Relaxed structures from a DFT study of interstitial Cu in Pb2ZrTiO6 (R3m)

They can include metastable forms and reference structures, such as a clean host or a free molecule. Learned potentials proposed many of the starting structures, and made any amorphous part.

A periodic cell (CuO36Pb12Ti6Zr6, charge +1), relaxed in r2SCAN:
61
Lattice="5.7339 -6.621 -4.7477 -2.867 8.2762 -4.7477 5.7339 6.621 4.7477" pbc="T T T"
O 4.143 2.483 -7.554
Ti 2.917 1.663 -6.215
O 5.601 -1.66 -5.297
O 2.695 3.293 -5.251
O 4.351 5.688 -5.261
O 4.279 0.867 -5.226
O 1.465 5.855 -5.232
O 7.163 5.882 -5.23
Pb 0.184 3.335 -4.871
Pb 3.001 -1.699 -4.828
Pb 5.852 3.347 -4.8
Pb 2.466 8.05 -4.723
Zr 5.78 -0.027 -3.879
Zr 8.624 5.006 -3.867
Zr 2.934 4.93 -3.836
O 7.185 -1.127 -2.897
Pb 9.104 1.806 -2.86
O 7.156 8.949 -2.873
O 3.027 -3.24 -2.786
O 4.238 -0.869 -2.828
O 4.311 3.935 -2.812
O 1.307 4.153 -2.82
O 7.01 4.182 -2.825
O 2.863 6.694 -2.779
O 8.575 6.712 -2.797
O 1.436 8.999 -2.809
O 5.759 1.69 -2.742
O 4.179 9.151 -2.717
Pb 5.936 6.704 -2.519
Pb 5.681 -3.22 -2.442
Pb 3.045 1.677 -2.428
Pb 0.091 6.598 -2.411
Ti 2.797 -1.691 -1.513
Ti 8.602 -1.674 -1.49
Cu 7.072 0.949 -1.509
Ti 0.058 3.316 -1.474
Ti 2.92 8.271 -1.492
Ti 5.74 3.397 -1.448
O 2.902 -0.017 -0.509
O 8.472 -0.019 -0.518
O 10.081 2.427 -0.526
O 1.437 2.521 -0.499
O 4.305 2.477 -0.5
O 5.564 5.029 -0.545
O 1.43 7.384 -0.52
O 7.141 7.429 -0.549
O 2.669 9.93 -0.492
O 4.339 12.351 -0.51
O 4.236 7.56 -0.381
O 7.126 2.724 -0.349
Pb 11.4 0.09 -0.04
Pb 2.963 5.008 -0.041
Zr 2.811 1.682 0.907
Zr 8.551 1.666 0.871
Zr 5.832 6.569 0.881
O 7.26 5.656 1.93
O 4.191 5.846 1.917
O 5.75 8.366 1.907
O 4.317 10.639 1.916
O 3.061 3.375 1.962
Pb 5.651 3.201 2.27

A periodic cell (CuO36Pb12Ti6Zr6, charge +3), relaxed in r2SCAN:
61
Lattice="5.7339 -6.621 -4.7477 -2.867 8.2762 -4.7477 5.7339 6.621 4.7477" pbc="T T T"
O 4.201 2.427 -7.616
Cu 1.414 4.118 -6.418
Ti 2.952 1.584 -6.312
O 1.38 5.642 -5.366
O 4.255 0.799 -5.275
O 2.692 3.31 -5.343
O 7.135 5.687 -5.333
O 4.345 5.784 -5.279
O 5.663 -1.72 -5.185
Pb 3.091 -1.56 -4.905
Pb 5.825 3.466 -4.878
Zr 5.803 0.09 -3.882
Zr 2.89 4.957 -3.92
Zr 8.597 5.056 -3.885
Pb 6.246 -3.004 -2.977
O 4.198 -0.825 -2.863
O 4.273 3.989 -2.876
O 6.993 4.187 -2.871
O 2.74 6.685 -2.897
O 8.423 6.813 -2.891
O 4.179 9.005 -2.879
O 7.249 -0.879 -2.823
O 5.68 1.779 -2.839
O 1.286 4.113 -2.812
O 1.488 9.015 -2.812
O 7.151 9.205 -2.699
Pb 8.771 1.702 -2.495
Pb 3.1 1.772 -2.543
Pb 0.228 6.654 -2.515
Pb 5.818 6.653 -2.453
Ti 2.823 -1.575 -1.551
Ti 8.651 -1.64 -1.496
Ti 0.067 3.338 -1.518
Ti 5.779 3.334 -1.539
Ti 2.879 8.308 -1.519
O 4.293 2.457 -0.574
O 5.576 4.967 -0.574
O 1.433 7.407 -0.578
O 2.862 -0.059 -0.507
O 8.641 -0.035 -0.508
O 1.353 2.449 -0.468
O 10.032 2.435 -0.529
O 7.137 2.528 -0.527
O 4.274 7.448 -0.51
O 7.2 7.357 -0.547
O 2.865 9.891 -0.482
O 4.263 12.432 -0.538
Pb 0.112 0.163 -0.152
Pb 3.099 5.056 -0.182
Pb 5.793 -0.032 -0.091
Pb 5.399 9.775 0.106
Zr 8.519 1.637 0.73
Zr 2.947 1.629 0.845
Zr 5.835 6.587 0.846
O 2.844 3.399 1.86
O 7.237 5.553 1.882
O 4.27 5.694 1.892
O 5.624 8.315 1.935
O 8.714 3.268 2.035
O 4.253 10.678 1.973
Pb 5.747 3.416 2.283

A periodic cell (CuO36Pb12Ti6Zr6, charge -1), relaxed in r2SCAN:
61
Lattice="5.7339 -6.621 -4.7477 -2.867 8.2762 -4.7477 5.7339 6.621 4.7477" pbc="T T T"
O 4.205 2.352 -7.635
Ti 2.914 1.719 -6.24
O 5.855 -1.766 -5.255
O 4.319 0.814 -5.295
O 2.89 3.329 -5.271
O 1.325 5.782 -5.217
O 4.136 5.836 -5.193
O 6.931 5.748 -4.986
Pb 5.85 3.421 -4.907
Zr 5.767 -0.029 -3.875
Zr 8.659 4.991 -3.886
Zr 2.835 4.996 -3.811
O 1.281 3.862 -2.993
O 2.899 6.935 -2.996
O 5.834 1.702 -2.858
O 7.2 3.962 -2.863
O 4.219 -0.876 -2.799
O 4.445 4.112 -2.841
O 1.332 9.02 -2.776
O 4.108 9.327 -2.81
Pb 2.556 1.501 -2.665
O 8.487 6.654 -2.742
O 7.173 9.046 -2.741
O 7.151 -0.897 -2.643
O 8.384 -3.419 -2.486
Pb 8.478 1.842 -2.539
Pb 5.983 6.692 -2.536
Pb 0.017 6.948 -2.538
Pb 5.934 -3.184 -2.444
Ti -0.056 3.311 -1.555
Ti 5.718 3.279 -1.587
Ti 2.892 8.335 -1.609
Ti 2.943 -1.632 -1.504
Ti 8.534 -1.576 -1.253
Pb 2.665 5.146 -0.905
O 1.4 2.387 -0.596
O 7.225 2.459 -0.578
O 5.974 4.955 -0.601
O 1.491 7.343 -0.568
O 4.267 7.479 -0.575
O 2.751 9.969 -0.562
O 4.194 12.511 -0.557
O 2.767 -0.006 -0.519
O 4.436 2.403 -0.513
O 10.062 2.395 -0.545
O 7.186 7.51 -0.453
O 8.367 -0.064 -0.203
Pb 0.158 0.042 -0.184
Pb 5.835 0.091 -0.186
Pb 8.405 5.097 -0.133
Pb 5.834 9.753 -0.106
Zr 2.903 1.773 0.771
Zr 8.691 1.725 0.863
Zr 5.497 6.49 0.853
Cu 3.683 4.441 1.224
O 8.438 3.468 1.916
O 7.208 5.847 1.855
O 5.724 8.267 1.858
O 4.331 10.619 1.93
Pb 6.036 3.226 2.267
O 4.257 5.884 2.413

A periodic cell (CuO36Pb12Ti6Zr6, charge +2, atomic moments summing to 0.9 μB), relaxed in r2SCAN:
61
Lattice="5.7339 -6.621 -4.7477 -2.867 8.2762 -4.7477 5.7339 6.621 4.7477" pbc="T T T"
O 4.182 2.478 -7.595
Cu 1.38 4.109 -6.414
Ti 2.944 1.605 -6.269
O 4.273 0.819 -5.272
O 2.721 3.259 -5.267
O 1.385 5.741 -5.318
O 4.347 5.727 -5.289
O 7.154 5.729 -5.325
O 5.611 -1.725 -5.173
Pb 5.761 3.473 -4.852
Pb 3.062 -1.609 -4.848
Zr 5.783 0.076 -3.884
Zr 2.863 4.944 -3.924
Zr 8.578 5.04 -3.861
Pb 6.249 -3.04 -2.9
O 5.675 1.78 -2.852
O 4.257 3.996 -2.851
O 6.969 4.201 -2.861
O 2.772 6.693 -2.889
O 8.496 6.782 -2.863
O 4.161 9.039 -2.871
O 7.196 -0.9 -2.797
O 4.155 -0.777 -2.847
O 1.251 4.168 -2.787
O 1.473 9.008 -2.791
O 7.134 9.101 -2.751
Pb 3.102 1.734 -2.551
Pb 8.768 1.667 -2.487
Pb 0.207 6.606 -2.517
Pb 5.827 6.699 -2.442
Ti 2.83 -1.591 -1.505
Ti 8.671 -1.631 -1.498
Ti 0.054 3.323 -1.497
Ti 5.771 3.326 -1.525
Ti 2.863 8.291 -1.519
O 4.298 2.427 -0.571
O 1.455 7.356 -0.567
O 2.803 -0.043 -0.487
O 8.559 -0.043 -0.506
O 10.027 2.404 -0.536
O 1.355 2.476 -0.456
O 7.138 2.52 -0.545
O 5.564 4.946 -0.529
O 7.199 7.333 -0.533
O 4.287 7.46 -0.525
O 2.864 9.888 -0.486
O 4.288 12.375 -0.517
Pb 3.1 5.05 -0.189
Pb 5.801 -0.06 -0.093
Pb 0.083 0.153 -0.082
Pb 5.379 9.784 0.105
Zr 8.534 1.641 0.766
Zr 2.954 1.624 0.853
Zr 5.822 6.584 0.868
O 2.849 3.418 1.85
O 7.183 5.589 1.945
O 4.19 5.776 1.898
O 5.641 8.335 1.93
O 8.634 3.329 1.963
O 4.234 10.655 1.981
Pb 5.822 3.365 2.306

A periodic cell (CuO36Pb12Ti6Zr6, charge +1), relaxed in r2SCAN:
61
Lattice="5.7339 -6.621 -4.7477 -2.867 8.2762 -4.7477 5.7339 6.621 4.7477" pbc="T T T"
O 3.045 0.074 -7.557
O 4.183 2.531 -7.616
Ti 2.868 1.618 -6.268
Cu 1.344 4.156 -6.335
O 5.545 -1.667 -5.262
O 4.305 0.91 -5.266
O 2.743 3.282 -5.283
O 4.333 5.734 -5.316
O 7.163 5.826 -5.272
O 1.4 6.054 -5.118
Pb 2.971 -1.617 -4.833
Pb 5.674 3.421 -4.817
Zr 5.748 0.05 -3.891
Zr 2.808 4.961 -3.911
Zr 8.551 5.011 -3.873
Pb 6.24 -3.132 -2.853
O 7.194 -0.944 -2.872
O 4.284 3.976 -2.898
O 7.171 8.831 -2.905
O 4.205 9.086 -2.852
O 4.145 -0.785 -2.843
O 5.752 1.755 -2.837
O 1.291 4.183 -2.769
O 7.001 4.162 -2.849
O 3.04 6.684 -2.83
O 1.491 8.917 -2.849
Pb 3.017 1.754 -2.527
Pb -0.035 6.56 -2.496
Pb 5.675 6.678 -2.468
Pb 8.649 1.686 -2.442
Ti 2.878 -1.579 -1.469
Ti 8.669 -1.638 -1.504
Ti 0.034 3.316 -1.509
Ti 5.77 3.32 -1.504
Ti 2.815 8.253 -1.54
O 8.467 -0.007 -0.572
O 2.683 0.061 -0.579
O 4.296 2.438 -0.58
O 1.477 7.351 -0.558
O 10.048 2.402 -0.538
O 7.172 2.556 -0.525
O 5.561 4.951 -0.545
O 7.226 7.328 -0.536
O 4.332 7.503 -0.515
O 2.872 9.899 -0.53
O 4.307 12.385 -0.526
O 1.379 2.58 -0.435
Pb 3.024 5.037 -0.153
Pb 5.835 -0.083 -0.105
Pb 0.09 0.08 -0.081
Pb 5.338 9.727 0.032
Zr 2.961 1.617 0.85
Zr 8.618 1.621 0.829
Zr 5.792 6.587 0.885
O 2.881 3.395 1.88
O 7.179 5.576 1.899
O 4.179 5.787 1.897
O 5.753 8.337 1.94
O 4.261 10.614 1.926
O 8.634 3.339 1.989
Pb 5.924 3.352 2.289

A periodic cell (CuO36Pb12Ti6Zr6, charge +1), relaxed in r2SCAN:
61
Lattice="5.7339 -6.621 -4.7477 -2.867 8.2762 -4.7477 5.7339 6.621 4.7477" pbc="T T T"
O 3.057 0.128 -7.643
O 4.279 2.52 -7.596
Ti 2.814 1.602 -6.309
O 5.622 -1.694 -5.269
O 4.391 0.929 -5.334
O 2.867 3.307 -5.334
Pb 5.26 3.438 -5.264
O 4.4 5.709 -5.298
O 1.51 5.885 -5.329
O 7.251 5.88 -5.307
Cu 7.332 2.307 -4.165
Zr 5.751 -0.022 -3.897
Zr 2.811 4.977 -3.904
Zr 8.589 4.965 -3.885
O 3.086 -3.234 -2.876
O 7.217 -0.995 -2.863
O 5.928 1.775 -2.88
O 4.326 4.005 -2.925
O 1.328 4.127 -2.856
O 3.064 6.713 -2.904
O 1.494 8.932 -2.892
O 7.267 8.986 -2.854
O 4.213 -0.77 -2.842
O 4.192 9.15 -2.844
O 7.082 4.365 -2.675
Pb 5.59 -3.261 -2.559
Pb 5.687 6.447 -2.564
Pb 2.967 1.772 -2.515
Pb -0.067 6.749 -2.513
Pb 9.037 1.503 -2.377
Ti 2.949 8.208 -1.608
Ti 8.619 -1.667 -1.533
Ti 2.861 -1.634 -1.522
Ti 5.839 3.298 -1.54
Ti 0.071 3.359 -1.518
O 2.763 -0.029 -0.557
O 4.398 2.333 -0.637
O 1.52 2.56 -0.587
O 5.55 4.946 -0.553
O 1.546 7.242 -0.626
O 7.274 7.322 -0.559
O 4.356 7.503 -0.568
O 4.399 12.296 -0.565
O 8.55 -0.018 -0.541
O 10.149 2.39 -0.524
O 7.216 2.606 -0.478
O 2.865 9.897 -0.522
Pb 5.747 0.033 -0.15
Pb 0.091 0.025 -0.079
Pb 8.656 4.88 -0.122
Pb 2.926 5.027 -0.085
Pb 5.622 9.95 -0.075
Zr 2.928 1.679 0.807
Zr 5.819 6.586 0.806
Zr 8.613 1.621 0.881
O 3.068 3.384 1.905
O 7.208 5.571 1.871
O 4.204 5.851 1.886
O 5.759 8.329 1.882
O 4.362 10.648 1.883
Pb 5.739 3.357 2.263

A periodic cell (CuO36Pb12Ti6Zr6, charge -1), relaxed in r2SCAN:
61
Lattice="5.7339 -6.621 -4.7477 -2.867 8.2762 -4.7477 5.7339 6.621 4.7477" pbc="T T T"
O 4.26 2.483 -7.378
Ti 2.923 1.621 -6.181
O 5.608 -1.7 -5.261
O 2.697 3.341 -5.254
O 7.235 5.798 -5.28
O 4.354 5.732 -5.231
O 1.434 5.874 -5.185
O 4.203 0.886 -5.07
Pb 5.945 3.208 -4.853
Pb 0.087 3.272 -4.907
Pb 3.074 -1.75 -4.769
Zr 2.988 4.891 -3.887
Zr 5.809 -0.075 -3.844
Cu -1.529 7.456 -3.733
O 3.07 -3.263 -2.886
O 7.152 4.009 -2.894
O 1.548 9.024 -2.89
O 7.275 -0.981 -2.812
O 4.241 -0.894 -2.845
O 4.409 4.036 -2.815
O 1.33 4.158 -2.779
O 2.828 6.663 -2.791
O 7.236 9.035 -2.818
O 5.7 1.668 -2.744
O 4.263 9.062 -2.703
Pb 3.154 1.556 -2.584
Pb 8.635 1.913 -2.567
O 8.498 6.602 -2.594
Pb 5.521 -3.461 -2.514
Pb 5.987 6.624 -2.504
Pb 0.434 6.374 -2.435
Ti 8.544 -1.739 -1.521
Ti 0.076 3.241 -1.509
Ti 5.783 3.307 -1.487
Ti 2.948 8.236 -1.477
Ti 2.772 -1.655 -1.356
O 4.399 11.822 -0.781
O 3.286 0.209 -0.72
O 5.78 5.005 -0.582
O 8.634 -0.105 -0.492
O 10.042 2.441 -0.543
O 7.193 2.496 -0.516
O 4.336 2.643 -0.462
O 1.409 7.464 -0.482
O 7.1 7.511 -0.483
O 2.681 9.856 -0.518
O 1.409 2.51 -0.434
O 4.26 7.459 -0.423
Pb 5.604 -0.114 -0.129
Pb 3.05 4.819 -0.023
Zr 5.813 6.579 0.839
Zr 2.998 11.642 0.781
Zr 2.839 1.566 0.855
Zr 8.578 1.573 0.87
O 2.968 3.332 1.931
O 4.294 5.68 1.919
O 4.329 10.557 1.878
O 5.776 8.274 2.034
O 7.215 5.712 2.074
Pb 5.662 3.143 2.21
Pb 5.371 6.691 4.027

A periodic cell (CuO36Pb12Ti6Zr6, charge -1), relaxed in r2SCAN:
61
Lattice="5.7339 -6.621 -4.7477 -2.867 8.2762 -4.7477 5.7339 6.621 4.7477" pbc="T T T"
O 4.293 2.295 -7.584
Ti 2.798 1.64 -6.33
Cu 6.558 4.538 -6.118
O 4.141 0.53 -5.394
O 5.675 -1.675 -5.261
O 3.02 3.234 -5.309
O 4.243 5.946 -5.277
O 1.401 5.794 -5.22
O 7.13 6.172 -5.207
Pb 3.029 -1.574 -4.983
Pb 5.472 2.878 -4.734
Zr 8.371 4.912 -4.004
Zr 5.709 0.088 -3.92
Zr 2.872 4.965 -3.914
O 4.169 -0.962 -2.892
O 8.631 6.64 -2.908
O 4.388 8.882 -2.863
O 1.648 9.031 -2.894
O 7.283 8.989 -2.891
O 7.094 -0.867 -2.799
O 1.407 4.03 -2.773
O 4.372 3.982 -2.85
O 7.135 3.942 -2.683
O 2.98 6.572 -2.702
Pb 8.839 1.799 -2.593
Pb -0.33 6.414 -2.646
Pb 5.944 -3.098 -2.522
Pb 5.533 6.756 -2.542
Pb 2.993 1.753 -2.405
O 5.645 1.505 -2.295
Ti 8.55 -1.379 -1.607
Ti 2.93 -1.632 -1.489
Ti 0.093 3.317 -1.494
Ti 5.76 3.279 -1.464
Ti 2.816 8.25 -1.547
O 2.897 0.042 -0.558
O 8.443 0.208 -0.647
O 9.918 2.61 -0.576
O 7.153 7.44 -0.557
O 1.315 2.429 -0.455
O 4.101 2.64 -0.483
O 4.336 7.458 -0.536
O 3.147 9.903 -0.546
O 4.302 12.531 -0.457
O 5.551 4.941 -0.431
O 1.505 7.486 -0.448
Pb 5.866 0.089 -0.206
O 6.96 2.581 -0.16
Pb 3.033 4.973 -0.233
Pb 5.532 10.005 -0.16
Pb 0.148 -0.127 -0.142
Zr 5.779 6.677 0.811
Zr 2.912 1.609 0.932
Zr 8.692 1.697 0.862
O 2.695 3.484 1.833
O 4.342 10.812 1.834
O 7.154 5.69 1.944
O 4.111 5.871 1.864
O 5.578 8.387 1.931
Pb 6.109 3.48 1.965
O 8.481 3.307 2.092

A periodic cell (CuO78Pb26Ti13Zr13, charge +1), relaxed in r2SCAN:
131
Lattice="11.4679 -3.3105 4.7477 8.6009 1.6552 -9.4954 2.867 8.2762 9.4954" pbc="T T T"
O 9.934 2.5 -7.607
Ti 8.617 1.659 -6.238
O 7.228 0.743 -5.31
O 12.937 0.752 -5.326
O 10.079 0.886 -5.308
O 15.782 0.878 -5.285
O 8.532 3.306 -5.315
Pb 11.525 3.372 -4.795
Zr 17.286 -0.069 -3.897
Zr 11.465 -0.015 -3.931
Zr 8.62 4.975 -3.873
O 18.712 -0.984 -2.862
O 15.647 -0.789 -2.895
O 17.237 1.737 -2.9
O 5.786 1.768 -2.875
O 10.096 4.002 -2.9
O 7.071 4.14 -2.866
O 12.793 4.154 -2.861
O 11.503 1.707 -2.81
Pb 14.869 1.86 -2.829
Pb 8.673 1.723 -2.44
Pb 11.472 6.682 -2.447
Cu 12.798 0.896 -1.587
Ti 14.377 -1.677 -1.521
Ti 5.743 3.315 -1.517
Ti 11.462 3.386 -1.48
Ti 17.281 3.353 -1.483
O 2.824 0.003 -0.564
O 8.623 0.004 -0.558
O 14.236 -0.021 -0.579
O 4.31 2.449 -0.594
O 15.819 2.448 -0.617
O 7.172 2.531 -0.561
O 10.017 2.519 -0.567
O 18.685 2.536 -0.558
O 11.34 5.04 -0.609
O 17.178 4.983 -0.571
O 12.957 7.413 -0.554
O 10.088 7.546 -0.552
O 12.871 2.709 -0.406
Pb 17.23 0.037 -0.05
Pb 14.354 4.909 -0.059
Pb 5.733 -0.011 -0.033
Pb 8.623 4.989 -0.04
Pb 11.138 -0.174 0.067
Zr 14.31 1.635 0.84
Zr 2.891 1.655 0.879
Zr 8.563 1.7 0.883
Zr 11.489 6.619 0.885
Zr 17.211 6.62 0.889
O 15.832 0.726 1.831
O 12.939 5.583 1.835
O 11.503 -1.572 1.899
O 4.364 0.705 1.874
O 10.053 0.746 1.901
O 7.042 0.85 1.89
O 12.801 0.86 1.947
O 2.94 3.401 1.877
O 8.665 3.423 1.902
O 14.509 3.382 1.879
O 20.199 3.409 1.889
O 7.216 5.673 1.872
O 18.707 5.684 1.871
O 9.91 5.83 1.885
O 15.646 5.82 1.877
O 11.606 8.359 1.891
Pb 8.595 -1.694 2.323
Pb 14.403 -1.652 2.289
Pb 11.506 3.268 2.279
Pb 17.128 3.29 2.292
Pb 5.742 3.353 2.313
Pb 8.619 8.22 2.298
Pb 14.358 8.297 2.279
Ti 5.754 0.007 3.243
Ti 20.073 4.936 3.245
Ti 14.339 4.957 3.232
Ti 11.517 -0.004 3.268
Ti 8.617 4.957 3.257
O 14.204 6.616 4.13
O 10.054 -0.862 4.184
O 12.919 -0.792 4.208
O 5.665 1.633 4.218
O 11.364 1.644 4.209
O 17.108 1.665 4.157
O 12.941 4.046 4.166
O 7.181 4.106 4.172
O 18.692 4.073 4.185
O 4.328 4.159 4.181
O 10.049 4.178 4.204
O 15.805 4.218 4.194
O 8.516 6.63 4.183
O 20.004 6.627 4.161
Pb 8.783 1.672 4.628
Pb 14.383 1.647 4.703
Pb 11.488 6.637 4.689
Pb 17.242 6.629 4.69
Pb 5.807 6.663 4.693
Zr 11.514 3.322 5.637
Zr 17.216 3.31 5.621
Zr 5.745 3.36 5.62
Zr 8.637 8.3 5.627
O 15.769 7.176 6.545
O 12.959 2.346 6.64
O 7.24 2.39 6.609
O 9.939 2.468 6.616
O 15.669 2.477 6.637
O 17.354 5.047 6.634
O 5.844 5.083 6.637
O 11.533 5.059 6.644
O 4.367 7.335 6.65
O 12.791 7.423 6.586
O 7.055 7.49 6.613
O 10.082 7.329 6.652
Pb 11.587 -0.002 7.044
Pb 8.624 4.996 7.044
Pb 14.38 5.062 7.034
Ti 14.351 1.685 7.993
Ti 5.764 6.62 7.999
Ti 11.452 6.617 7.971
O 12.952 0.738 8.914
O 10.094 5.749 8.939
O 15.83 5.693 8.911
O 7.25 5.881 8.92
O 12.964 5.876 8.929
O 18.678 5.866 8.931
O 14.269 3.284 8.963
Pb 2.953 8.23 9.448
Pb 11.497 3.343 9.469
Zr 14.378 4.929 10.374
O 12.8 4.154 11.367
O 8.697 6.722 11.371

A periodic cell (CuO78Pb26Ti13Zr13, charge +3), relaxed in r2SCAN:
131
Lattice="11.4679 -3.3105 4.7477 8.6009 1.6552 -9.4954 2.867 8.2762 9.4954" pbc="T T T"
O 9.993 2.431 -7.606
Ti 8.674 1.65 -6.257
O 10.07 0.836 -5.295
O 7.19 0.86 -5.32
O 12.941 0.858 -5.294
O 15.81 0.865 -5.291
O 8.575 3.331 -5.328
Pb 11.615 3.307 -4.795
Zr 17.272 0.021 -3.865
Zr 8.723 4.937 -3.875
Zr 11.551 0.017 -3.848
O 15.736 -0.904 -2.894
O 18.755 -0.905 -2.874
O 11.471 1.764 -2.853
O 5.638 1.853 -2.92
O 7.109 4.108 -2.902
O 10.173 4.071 -2.851
O 12.864 4.099 -2.865
O 13.042 -0.856 -2.847
O 17.229 1.757 -2.843
Pb 8.823 1.634 -2.471
Pb 14.497 1.761 -2.532
Pb 11.59 6.669 -2.443
Ti 14.383 -1.65 -1.527
Ti 5.815 3.234 -1.549
Ti 17.241 3.35 -1.515
Ti 11.518 3.36 -1.498
O 8.632 0.04 -0.553
O 4.361 2.428 -0.567
O 10.079 2.488 -0.56
O 12.938 2.529 -0.556
O 15.795 2.487 -0.587
O 11.445 4.992 -0.572
O 12.968 7.416 -0.555
O 2.866 0.01 -0.548
O 14.417 -0.039 -0.535
O 7.18 2.538 -0.546
O 18.637 2.503 -0.517
O 17.188 4.967 -0.515
O 10.115 7.494 -0.544
Pb 17.416 0.1 -0.141
Pb 8.725 5.036 -0.056
Pb 14.527 5.1 -0.121
Pb 0.068 0.025 -0.032
Pb 11.432 -0.001 -0.046
Pb 5.823 0.071 -0.039
Zr 14.274 1.608 0.717
Zr 2.93 1.655 0.886
Zr 8.65 1.707 0.882
Zr 11.544 6.635 0.885
O 12.809 0.788 1.847
Pb 17.791 3.642 1.821
O 7.251 5.723 1.848
O 5.78 -1.512 1.912
O 11.477 -1.538 1.9
O 4.379 0.743 1.913
O 10.119 0.781 1.905
O 7.087 0.852 1.882
O 2.839 3.404 1.93
O 8.64 3.445 1.878
O 20.117 3.417 1.873
O 13.025 5.623 1.86
O 9.978 5.78 1.868
O 15.71 5.785 1.857
O 18.762 5.76 1.862
O 11.528 8.366 1.907
O 15.801 0.944 2.013
O 14.468 3.279 2.001
Pb 8.698 -1.608 2.303
Pb 14.388 -1.634 2.331
Pb 11.495 3.338 2.324
Pb 5.84 3.37 2.298
Pb 8.688 8.331 2.286
Pb 14.461 8.43 2.303
Cu 15.76 2.472 3.05
Ti 11.492 0.019 3.236
Ti 8.642 5.005 3.234
Ti 14.296 5.065 3.221
Ti 5.809 0.042 3.26
Ti 20.179 5.017 3.286
O 17.076 1.696 4.105
O 15.75 3.999 4.1
O 10.069 -0.803 4.189
O 12.94 -0.779 4.201
O 5.742 1.686 4.192
O 11.514 1.674 4.205
O 10.045 4.139 4.167
O 4.32 4.156 4.215
O 7.189 4.163 4.165
O 12.898 4.19 4.186
O 18.713 4.171 4.172
O 8.626 6.632 4.196
O 14.409 6.596 4.226
O 20.121 6.666 4.165
Pb 8.668 1.683 4.7
Pb 5.851 6.675 4.69
Pb 11.496 6.711 4.731
Pb 17.308 6.67 4.686
Pb 14.025 1.532 4.864
Zr 17.236 3.319 5.599
Zr 5.793 3.355 5.627
Zr 11.453 3.396 5.636
Zr 8.633 8.333 5.604
O 7.254 2.4 6.635
O 9.942 2.473 6.624
O 5.776 5.084 6.645
O 11.444 5.122 6.648
O 17.146 5.074 6.556
O 7.128 7.43 6.642
O 10.131 7.463 6.628
O 12.839 7.458 6.64
O 12.933 2.459 6.676
O 15.692 2.472 6.676
O 4.426 7.405 6.652
Pb 14.458 4.967 7.037
Pb 8.685 5.088 7.048
Pb 11.543 0.042 7.091
Ti 14.427 1.677 8.022
Ti 5.777 6.654 7.992
Ti 11.514 6.659 8.008
O 12.921 0.852 8.938
O 18.64 5.719 8.876
O 7.187 5.785 8.937
O 15.8 5.778 8.909
O 10.032 5.869 8.919
O 14.296 3.328 8.956
O 12.907 5.807 8.952
Pb 11.741 3.383 9.351
Zr 14.421 5.001 10.386
Zr 8.653 5.065 10.374
O 12.873 4.102 11.366
